CdYCu4 (F-43m)

CdYCu4 was built from MgYCu4 (F-43m) by replacing Mg by Cd.

How was it computed?
Structure relaxed by PBEsol in the program VASP. Relaxed separately: the hybrid HSE06 (VASP), the machine-learned potential PET-MAD-S 1.6 and MS-PBEl (VASP).

Computing times, on virtual CPUs of a shared Intel Xeon server
Method | k-points | One run
PBEsol (VASP) | 9×9×9 | 78 s on 1 CPU
MS-PBEl (VASP) | 9×9×9 | 3 min on 4 CPUs
r2SCAN (VASP) | 9×9×9 | 3.2 min on 2 CPUs
HSE06 (VASP) | 8×8×8 | 40 min on 16 CPUs
PET-MAD-S 1.6 | n/a | under 1 s on 1 CPU
One run is the wall time to compute the 6-atom cell from scratch, at fixed geometry with those k-points, plus any analysis of its bands, orbitals and charges, which differs between methods. HSE06 (VASP) takes its exact exchange from every second k-point along each axis.

HSE06 tends to make a metal's bands too wide and its moments too large, so a GGA is often nearer to measurement. MS-PBEl is a meta-GGA “made simple”, meant for molecules on metals. The density of states is a broadened average over interpolated bands, and can be 20% or more from the value at the Fermi level itself.

Where are the atoms?
The crystal is cubic (F-43m). Its primitive cell in JSON:
{"lattice_angstrom": [[0.0, 3.5554, 3.5554], [3.5554, 0.0, 3.5554], [3.5554, 3.5554, 0.0]], "species": ["Cd", "Cu", "Cu", "Cu", "Cu", "Y"], "fractional": [[0.75, 0.75, 0.75], [0.3759, 0.8724, 0.3759], [0.3759, 0.3759, 0.8724], [0.3759, 0.3759, 0.3759], [0.8724, 0.3759, 0.3759], [0.0, 0.0, 0.0]]}

What does the calculation predict?
Property | Method and value
Formation energy (eV/atom) | PBEsol gives −0.258, HSE06 gives −0.271, PET-MAD-S 1.6 gives −0.260, MS-PBEl gives −0.268
Volume per atom (Å³) | PBEsol gives 14.98, HSE06 gives 15.76, PET-MAD-S 1.6 gives 15.18, MS-PBEl gives 15.31
Bulk modulus (GPa) | PBEsol gives 117, PET-MAD-S 1.6 gives 98
Density of states at E_F (states/eV per atom) | PBEsol gives 0.45, HSE06 gives 0.33, MS-PBEl gives 0.44
Shear modulus (GPa) | PBEsol gives 54, PET-MAD-S 1.6 gives 45
Debye temperature from elasticity (K) | PBEsol gives 342, PET-MAD-S 1.6 gives 312

It has no band gap in PBEsol. It has none in HSE06 either.

What is known of its stability?
At 0 K, PBEsol finds no imaginary vibration at the zone centre.